Crystal record: Ga3Se4 (R-3m)

Ga3Se4 was built from In3Se4 (R-3m) by replacing In by Ga.

Structure relaxed by r2SCAN+D3(BJ) in the program VASP. Relaxed separately: rev-vdW-DF2 (VASP).

Computing times, on virtual CPUs of a shared Intel Xeon server
Method | k-points | One run
r2SCAN+D3(BJ) (VASP) | 12×12×12 | 2.7 min on 6 CPUs
rev-vdW-DF2 (VASP) | 12×12×12 | 1.8 min on 6 CPUs
r2SCAN-L (VASP) | 12×12×12 | 2.3 min on 4 CPUs
r2SCAN (VASP) | 12×12×12 | 5.2 min on 4 CPUs
One run is the wall time to compute the 7-atom cell from scratch, at fixed geometry with those k-points, plus any analysis of its bands, orbitals and charges, which differs between methods.

The density of states is a broadened average over interpolated bands, and can be 20% or more from the value at the Fermi level itself.

The crystal is trigonal (R-3m). Its primitive cell in JSON:
{"lattice_angstrom": [[1.8671, 3.234, 0.0], [-1.8671, 3.234, 0.0], [0.0, -2.156, 12.3285]], "species": ["Se", "Se", "Se", "Se", "Ga", "Ga", "Ga"], "fractional": [[0.1238, 0.1238, 0.3713], [0.8762, 0.8762, 0.6287], [0.2927, 0.2927, 0.878], [0.7073, 0.7073, 0.122], [0.0, 0.0, 0.0], [0.4246, 0.4246, 0.2737], [0.5754, 0.5754, 0.7263]]}

Formation energy (eV/atom): r2SCAN+D3(BJ) gives −0.544, rev-vdW-DF2 gives −0.462
Volume per atom (Å³): r2SCAN+D3(BJ) gives 21.27, rev-vdW-DF2 gives 21.71
Density of states at E_F (states/eV per atom): r2SCAN+D3(BJ) gives 0.16, rev-vdW-DF2 gives 0.18

It has no band gap in r2SCAN+D3(BJ), and the states at the Fermi level are mainly Se p and Ga s.